Au3TaSe2Te2 (Cmm2)

Au3TaSe2Te2 was derived from Cu3TaSe2Te2 (Cmm2) by replacing Cu by Au.

The geometry is from PBEsol (VASP, 520 eV cutoff) under symmetry constraints. Single-point runs followed with the hybrid HSE03 (VASP) and MS2 (GPAW). Values from the machine-learned potential PET-OMat-S follow a separate relaxation.

Computing times, on virtual CPUs of a shared server
Method | k-points | One run
PBEsol (VASP) | 4×4×4 | not given
MS2 (GPAW) | 4×4×4 | 5.1 min on 8 CPUs
HSE03 (VASP) | 2×2×2 | not given
PET-OMat-S | n/a | under 1 s on 1 CPU
One run is the wall time to compute the 8-atom cell from scratch, at fixed geometry with those k-points, plus any analysis of its bands, orbitals and charges, which differs between methods.

Spin-orbit coupling is left out of the properties listed below, though the crystal holds Te.

Property | Method and value
Band gap (eV) | PBEsol gives 0.65, HSE03 gives 1.32, MS2 gives 0.83
Formation energy (eV/atom) | PBEsol gives −0.240, PET-OMat-S gives −0.298
Volume per atom (Å³) | PBEsol gives 28.34, PET-OMat-S gives 30.92
Bulk modulus (GPa) | PBEsol gives 33, PET-OMat-S gives 26
Harmonic-mean electron mass (m_e) | PBEsol gives 0.228
Harmonic-mean hole mass (m_e) | PBEsol gives 0.30

In PBEsol the gap is indirect; the valence edge is mainly Te p and Au d. Local-orbital PBEsol in the program SIESTA disagrees on the formation energy, giving −0.098 eV/atom.

At 0 K, PBEsol finds no imaginary vibration at the zone centre.

The crystal is orthorhombic (Cmm2). Its primitive cell in JSON:
{"lattice_angstrom": [[4.2122, -4.4186, 0.0], [4.2122, 4.4186, 0.0], [0.0, 0.0, 6.0911]], "species": ["Au", "Au", "Au", "Se", "Se", "Te", "Te", "Ta"], "fractional": [[0.0, 0.5, 0.0015], [0.5, 0.0, 0.0015], [0.0, 0.0, 0.4873], [0.7722, 0.2278, 0.7574], [0.2278, 0.7722, 0.7574], [0.7328, 0.7328, 0.2506], [0.2672, 0.2672, 0.2506], [0.0, 0.0, 0.9936]]}